Relaxed structures: CdAl2S4

In CdAl2S4, every Al atom was replaced by Sc, Ga or In. Each began in the structure of CdAl2S4, and the atoms and the lattice relaxed within its symmetry.

CdAl2S4 (P-42m), relaxed in r2SCAN (our DFT code):
{"group": "P-42m", "cell": {"a": 5.208, "c": 5.826}, "sites": [["Al", "2f", 0, 0.5, 0.5], ["Cd", "1a", 0, 0, 0], ["S", "4n", 0.2671, 0.2671, 0.2721]]}

CdAl2S4 (P-42m), relaxed in N12 (VASP):
{"group": "P-42m", "cell": {"a": 5.151, "c": 5.786}, "sites": [["Al", "2f", 0, 0.5, 0.5], ["Cd", "1a", 0, 0, 0], ["S", "4n", 0.2668, 0.2668, 0.2739]]}

CdAl2S4 (P-42m), relaxed in LDA (GPAW):
{"group": "P-42m", "cell": {"a": 5.141, "c": 5.623}, "sites": [["Al", "2f", 0, 0.5, 0.5], ["Cd", "1a", 0, 0, 0], ["S", "4n", 0.2725, 0.2725, 0.2625]]}

CdAl2S4 (P-42m), relaxed in HSE03 (VASP):
{"group": "P-42m", "cell": {"a": 5.202, "c": 5.864}, "sites": [["Al", "2f", 0, 0.5, 0.5], ["Cd", "1a", 0, 0, 0], ["S", "4n", 0.2668, 0.2668, 0.2738]]}

CdSc2S4 (P-42m), relaxed in PBEsol (our DFT code):
{"group": "P-42m", "cell": {"a": 5.649, "c": 5.582}, "sites": [["Cd", "1a", 0, 0, 0], ["S", "4n", 0.2622, 0.2622, 0.2512], ["Sc", "2f", 0, 0.5, 0.5]]}

CdSc2S4 (P-42m), relaxed in N12 (VASP):
{"group": "P-42m", "cell": {"a": 5.645, "c": 5.677}, "sites": [["Cd", "1a", 0, 0, 0], ["S", "4n", 0.2562, 0.2562, 0.2602], ["Sc", "2f", 0, 0.5, 0.5]]}

CdSc2S4 (P-42m), relaxed in HSE03 (VASP):
{"group": "P-42m", "cell": {"a": 5.717, "c": 5.736}, "sites": [["Cd", "1a", 0, 0, 0], ["S", "4n", 0.2574, 0.2574, 0.2582], ["Sc", "2f", 0, 0.5, 0.5]]}

CdSc2S4 (P-42m), relaxed in HSE06 (VASP):
{"group": "P-42m", "cell": {"a": 5.714, "c": 5.734}, "sites": [["Cd", "1a", 0, 0, 0], ["S", "4n", 0.2574, 0.2574, 0.2581], ["Sc", "2f", 0, 0.5, 0.5]]}

CdGa2S4 (P-42m), relaxed in PBEsol (our DFT code):
{"group": "P-42m", "cell": {"a": 5.195, "c": 5.745}, "sites": [["Cd", "1a", 0, 0, 0], ["Ga", "2f", 0, 0.5, 0.5], ["S", "4n", 0.2723, 0.2723, 0.2617]]}

CdGa2S4 (P-42m), relaxed in N12 (VASP):
{"group": "P-42m", "cell": {"a": 5.183, "c": 5.793}, "sites": [["Cd", "1a", 0, 0, 0], ["Ga", "2f", 0, 0.5, 0.5], ["S", "4n", 0.2684, 0.2684, 0.2677]]}

CdGa2S4 (P-42m), relaxed in LDA (GPAW):
{"group": "P-42m", "cell": {"a": 5.17, "c": 5.626}, "sites": [["Cd", "1a", 0, 0, 0], ["Ga", "2f", 0, 0.5, 0.5], ["S", "4n", 0.2746, 0.2746, 0.2555]]}

CdGa2S4 (P-42m), relaxed in HSE03 (VASP):
{"group": "P-42m", "cell": {"a": 5.229, "c": 5.867}, "sites": [["Cd", "1a", 0, 0, 0], ["Ga", "2f", 0, 0.5, 0.5], ["S", "4n", 0.2684, 0.2684, 0.2684]]}

CdGa2S4 (P-42m), relaxed in HSE06 (VASP):
{"group": "P-42m", "cell": {"a": 5.227, "c": 5.871}, "sites": [["Cd", "1a", 0, 0, 0], ["Ga", "2f", 0, 0.5, 0.5], ["S", "4n", 0.2681, 0.2681, 0.2687]]}

CdIn2S4 (P-42m), relaxed in r2SCAN (our DFT code):
{"group": "P-42m", "cell": {"a": 5.591, "c": 5.834}, "sites": [["Cd", "1a", 0, 0, 0], ["In", "2f", 0, 0.5, 0.5], ["S", "4n", 0.2669, 0.2669, 0.2436]]}

CdIn2S4 (P-42m), relaxed in PBEsol (our DFT code):
{"group": "P-42m", "cell": {"a": 5.543, "c": 5.737}, "sites": [["Cd", "1a", 0, 0, 0], ["In", "2f", 0, 0.5, 0.5], ["S", "4n", 0.2707, 0.2707, 0.2375]]}

CdIn2S4 (P-42m), relaxed in N12 (VASP):
{"group": "P-42m", "cell": {"a": 5.551, "c": 5.808}, "sites": [["Cd", "1a", 0, 0, 0], ["In", "2f", 0, 0.5, 0.5], ["S", "4n", 0.2651, 0.2651, 0.2463]]}

CdIn2S4 (P-42m), relaxed in LDA (GPAW):
{"group": "P-42m", "cell": {"a": 5.474, "c": 5.616}, "sites": [["Cd", "1a", 0, 0, 0], ["In", "2f", 0, 0.5, 0.5], ["S", "4n", 0.2734, 0.2734, 0.2332]]}

CdIn2S4 (P-42m), relaxed in HSE03 (VASP):
{"group": "P-42m", "cell": {"a": 5.599, "c": 5.878}, "sites": [["Cd", "1a", 0, 0, 0], ["In", "2f", 0, 0.5, 0.5], ["S", "4n", 0.2653, 0.2653, 0.247]]}

CdIn2S4 (P-42m), relaxed in HSE06 (VASP):
{"group": "P-42m", "cell": {"a": 5.595, "c": 5.877}, "sites": [["Cd", "1a", 0, 0, 0], ["In", "2f", 0, 0.5, 0.5], ["S", "4n", 0.265, 0.265, 0.2473]]}

CdSc2S4 (P-42m), held on the lattice of CdAl2S4, relaxed in r2SCAN (our DFT code):
{"group": "P-42m", "cell": {"a": 5.208, "c": 5.826}, "sites": [["Cd", "1a", 0, 0, 0], ["S", "4n", 0.2779, 0.2779, 0.2388], ["Sc", "2f", 0, 0.5, 0.5]]}

CdSc2S4 (P-42m), held on the lattice of CdAl2S4, relaxed in PBEsol (our DFT code):
{"group": "P-42m", "cell": {"a": 5.18, "c": 5.74}, "sites": [["Cd", "1a", 0, 0, 0], ["S", "4n", 0.2818, 0.2818, 0.2349], ["Sc", "2f", 0, 0.5, 0.5]]}

CdSc2S4 (P-42m), held on the lattice of CdAl2S4, relaxed in N12 (VASP):
{"group": "P-42m", "cell": {"a": 5.151, "c": 5.786}, "sites": [["Cd", "1a", 0, 0, 0], ["S", "4n", 0.2774, 0.2774, 0.2409], ["Sc", "2f", 0, 0.5, 0.5]]}

CdSc2S4 (P-42m), held on the lattice of CdAl2S4, relaxed in LDA (GPAW):
{"group": "P-42m", "cell": {"a": 5.141, "c": 5.623}, "sites": [["Cd", "1a", 0, 0, 0], ["S", "4n", 0.2836, 0.2836, 0.2321], ["Sc", "2f", 0, 0.5, 0.5]]}

CdSc2S4 (P-42m), held on the lattice of CdAl2S4, relaxed in HSE03 (VASP):
{"group": "P-42m", "cell": {"a": 5.202, "c": 5.864}, "sites": [["Cd", "1a", 0, 0, 0], ["S", "4n", 0.2781, 0.2781, 0.2399], ["Sc", "2f", 0, 0.5, 0.5]]}

CdSc2S4 (P-42m), held on the lattice of CdAl2S4, relaxed in HSE06 (VASP):
{"group": "P-42m", "cell": {"a": 5.199, "c": 5.861}, "sites": [["Cd", "1a", 0, 0, 0], ["S", "4n", 0.278, 0.278, 0.2399], ["Sc", "2f", 0, 0.5, 0.5]]}
